Computed properties of Sc4Rh5In (P4/mmm)

The starting structure is a calculated one from the Alexandria database (agm006120205).

Method
The geometry is from r2SCAN (our DFT code, 500 eV cutoff) under symmetry constraints. Values from PBEsol (our DFT code) and the machine-learned potential PET-OMAD-S+D3(BJ) follow a separate relaxation.

Computing times, on virtual CPUs of a shared AMD EPYC server
Method | k-points | One run
r2SCAN (our DFT code) | 9×9×2 | 52 s on 1 CPU
r2SCAN (VASP) | 9×9×2 | not given
PBEsol (our DFT code) | 9×9×2 | 33 s on 1 CPU
HSE06 (our DFT code) | 5×5×1 | 46 s on 1 CPU
HSE12 (our DFT code) | 5×5×1 | 39 s on 1 CPU
HSE06 (VASP) | 5×5×1 | not given
PET-OMAD-S+D3(BJ) | n/a | under 1 s on 1 CPU
One run is the wall time to compute the 10-atom cell from scratch, at fixed geometry with those k-points, plus any analysis of its bands, orbitals and charges, which differs between methods.

Structure
The crystal is tetragonal (P4/mmm). Its primitive cell in POSCAR format:
Sc4Rh5In
1.0
3.223 0 0
0 3.223 0
0 0 15.8861
Sc Rh In
4 5 1
Direct
0 0 0.1005
0 0 0.8995
0 0 0.3018
0 0 0.6982
0.5 0.5 0
0.5 0.5 0.1996
0.5 0.5 0.8004
0.5 0.5 0.3986
0.5 0.5 0.6014
0 0 0.5

Properties
Property | r2SCAN | PBEsol | PET-OMAD-S+D3(BJ)
Formation energy (eV/atom) | −1.000 | −0.909 | −0.962
Volume per atom (Å³) | 16.50 | 16.15 | 15.52
Bulk modulus (GPa) | n/a | 158 | 159
Shear modulus (GPa) | n/a | 66 | 59
Debye temperature from elasticity (K) | n/a | 372 | 349
Highest TO phonon at Γ (cm⁻¹) | n/a | 336 | 328

It has no band gap in r2SCAN.

Stability
At 0 K, PBEsol finds no imaginary vibration at the zone centre.